Computed properties of Y2Sc3InP6 (Cm)

Y2Sc3InP6 was modelled from Y2Sc3InN6 (Cm; itself made from ScN by substitution) by replacing N by P.

How was it computed?
The geometry is from PBE (VASP, 520 eV cutoff) under symmetry constraints. Single-point runs followed with r2SCAN (VASP). Values from the machine-learned potential PET-OMat-S follow a separate relaxation.

Computing times, on virtual CPUs of a shared server
Method | k-points | One run
PBE (VASP) | 8×4×8 | 2.9 min on 8 CPUs
r2SCAN (VASP) | 8×4×8 | 7 min on 8 CPUs
PET-OMat-S | n/a | under 1 s on 1 CPU
One run is the wall time to compute the 12-atom cell from scratch, at fixed geometry with those k-points, plus any analysis of its bands, orbitals and charges, which differs between methods.

The density of states is a broadened average over interpolated bands, and can be 20% or more from the value at the Fermi level itself. The formation energy's elemental references include orthorhombic P.

What does the calculation predict?
Property | PBE | PET-OMat-S | r2SCAN
Formation energy (eV/atom) | −1.224 | −1.226 | n/a
Volume per atom (Å³) | 20.64 | 20.64 | n/a
Bulk modulus (GPa) | n/a | 85 | n/a
Density of states within 0.4 eV of E_F (states/eV per atom) | 0.17 | n/a | 0.11

It has no band gap in PBE, and the states at the Fermi level are mainly P p and Sc d.

What is known of its stability?
At 0 K, PET-OMat-S finds no imaginary vibration in a supercell of 24 atoms.

Where are the atoms?
data_Y2Sc3InP6
_symmetry_space_group_name_H-M 'Cm'
_symmetry_Int_Tables_number 8
_cell_length_a 16.947
_cell_length_b 3.879
_cell_length_c 7.74
_cell_angle_alpha 90
_cell_angle_beta 103.16
_cell_angle_gamma 90
loop_
_atom_site_label
_atom_site_fract_x
_atom_site_fract_y
_atom_site_fract_z
P1 0.83 0 0.9001
P2 0.1664 0 0.5931
P3 0.4993 0 0.7478
P4 0.5005 0 0.2611
P5 0.8379 0 0.4279
P6 0.1648 0 0.0702
Sc1 0.3332 0 0.6636
Sc2 0.6657 0 0.8296
Sc3 0.0012 0 0.5077
Y1 0.6678 0 0.3344
Y2 0.3341 0 0.1628
In1 0.9989 0 0.0019